Relaxed structures: Ni

The outermost plane of Ni on both faces of a (0001) film of Ni was replaced by Fe, Cu or Pd. The film has 4 atoms in its cell. They relaxed, at the in-plane lattice that an earlier step gave it.

A (0001) film of Ni, about 8 Å thick, spin-polarized, relaxed in LDA (GPAW):
4
Lattice="2.4189 0 0 -1.2094 2.0948 0 0 0 18.963" pbc="T T F"
Ni 0 1.397 6.527
Ni 1.209 0.698 8.489
Ni 0 1.397 10.474
Ni 1.209 0.698 12.436

A (0001) film of Ni, about 8 Å thick, with Fe for the outermost Ni, spin-polarized, relaxed in LDA (GPAW):
4
Lattice="2.4189 0 0 -1.2094 2.0948 0 0 0 18.9112" pbc="T T F"
Fe 0 1.397 6.472
Ni 1.209 0.698 8.442
Ni 0 1.397 10.469
Fe 1.209 0.698 12.439

A (0001) film of Ni, about 8 Å thick, with Cu for the outermost Ni, spin-polarized, relaxed in LDA (GPAW):
4
Lattice="2.4189 0 0 -1.2094 2.0948 0 0 0 18.9112" pbc="T T F"
Cu 0 1.397 6.441
Ni 1.209 0.698 8.468
Ni 0 1.397 10.443
Cu 1.209 0.698 12.47

A (0001) film of Ni, about 8 Å thick, with Pd for the outermost Ni, spin-polarized, relaxed in LDA (GPAW):
4
Lattice="2.4189 0 0 -1.2094 2.0948 0 0 0 18.9112" pbc="T T F"
Pd 0 1.397 6.266
Ni 1.209 0.698 8.479
Ni 0 1.397 10.432
Pd 1.209 0.698 12.645
